Relaxed structures: LiAgSe

Biaxial strain was applied to LiAgSe in the (001) plane. Positive strain is tensile. Indices refer to the conventional cell of the ordered crystal (P4/nmm). The atoms and the rest of the lattice relaxed, so that the only stress is the imposed one.

LiAgSe (P4/nmm), unstable to distortion according to a learned potential, relaxed in PBEsol (Quantum ESPRESSO) (doubtful: the k-mesh, or the interpolation on it, may be too coarse):
{"group": "P4/nmm", "origin": 2, "cell": {"a": 3.983, "c": 6.519}, "sites": [["Ag", "2c", 0.25, 0.25, 0.3423], ["Li", "2a", 0.25, 0.75, 0], ["Se", "2c", 0.25, 0.25, 0.7548]]}

LiAgSe (P4/nmm), -2% biaxial strain in the (001) plane, relaxed in PBEsol (Quantum ESPRESSO) (doubtful: the k-mesh, or the interpolation on it, may be too coarse):
{"group": "P4/nmm", "origin": 2, "cell": {"a": 3.903, "c": 6.634}, "sites": [["Ag", "2c", 0.25, 0.25, 0.349], ["Li", "2a", 0.25, 0.75, 0], ["Se", "2c", 0.25, 0.25, 0.7562]]}

LiAgSe (P4/nmm), -1% biaxial strain in the (001) plane, relaxed in PBEsol (Quantum ESPRESSO) (doubtful: the k-mesh, or the interpolation on it, may be too coarse):
{"group": "P4/nmm", "origin": 2, "cell": {"a": 3.943, "c": 6.576}, "sites": [["Ag", "2c", 0.25, 0.25, 0.3454], ["Li", "2a", 0.25, 0.75, 0], ["Se", "2c", 0.25, 0.25, 0.7553]]}

LiAgSe (P4/nmm), +1% biaxial strain in the (001) plane, relaxed in PBEsol (Quantum ESPRESSO):
{"group": "P4/nmm", "origin": 2, "cell": {"a": 4.023, "c": 6.469}, "sites": [["Ag", "2c", 0.25, 0.25, 0.3438], ["Li", "2a", 0.25, 0.75, 0], ["Se", "2c", 0.25, 0.25, 0.7568]]}

LiAgSe (P4/nmm), +2% biaxial strain in the (001) plane, relaxed in PBEsol (Quantum ESPRESSO):
{"group": "P4/nmm", "origin": 2, "cell": {"a": 4.062, "c": 6.409}, "sites": [["Ag", "2c", 0.25, 0.25, 0.3413], ["Li", "2a", 0.25, 0.75, 0], ["Se", "2c", 0.25, 0.25, 0.757]]}

LiAgSe (P4/nmm), +2% biaxial strain in the (001) plane, other dimensions held, relaxed in PBEsol (Quantum ESPRESSO):
{"group": "P4/nmm", "origin": 2, "cell": {"a": 4.062, "c": 6.519}, "sites": [["Ag", "2c", 0.25, 0.25, 0.3462], ["Li", "2a", 0.25, 0.75, 0], ["Se", "2c", 0.25, 0.25, 0.7571]]}
